Relaxed structures: BaO

In BaO, every Ba atom was replaced by Ca or Sr. Each began in the structure of BaO, and the atoms and the lattice relaxed within its symmetry.

CaO (P63/mmc), relaxed in r2SCAN (our DFT code):
{"group": "P6_3/mmc", "cell": {"a": 3.307, "c": 5.803}, "sites": [["Ca", "2c", "1/3", "2/3", 0.25], ["O", "2a", 0, 0, 0]]}

CaO (P63/mmc), relaxed in PBEsol (our DFT code):
{"group": "P6_3/mmc", "cell": {"a": 3.289, "c": 5.765}, "sites": [["Ca", "2c", "1/3", "2/3", 0.25], ["O", "2a", 0, 0, 0]]}

CaO (P63/mmc), relaxed in LDA (GPAW):
{"group": "P6_3/mmc", "cell": {"a": 3.255, "c": 5.711}, "sites": [["Ca", "2c", "1/3", "2/3", 0.25], ["O", "2a", 0, 0, 0]]}

SrO (P63/mmc), relaxed in r2SCAN (our DFT code):
{"group": "P6_3/mmc", "cell": {"a": 3.547, "c": 6.209}, "sites": [["O", "2a", 0, 0, 0], ["Sr", "2c", "1/3", "2/3", 0.25]]}

SrO (P63/mmc), held on the lattice of BaO, relaxed in r2SCAN (our DFT code):
{"group": "P6_3/mmc", "cell": {"a": 3.787, "c": 6.617}, "sites": [["O", "2a", 0, 0, 0], ["Sr", "2c", "1/3", "2/3", 0.25]]}

SrO (P63/mmc), held on the lattice of BaO, relaxed in LDA (GPAW):
{"group": "P6_3/mmc", "cell": {"a": 3.73, "c": 6.504}, "sites": [["O", "2a", 0, 0, 0], ["Sr", "2c", "1/3", "2/3", 0.25]]}
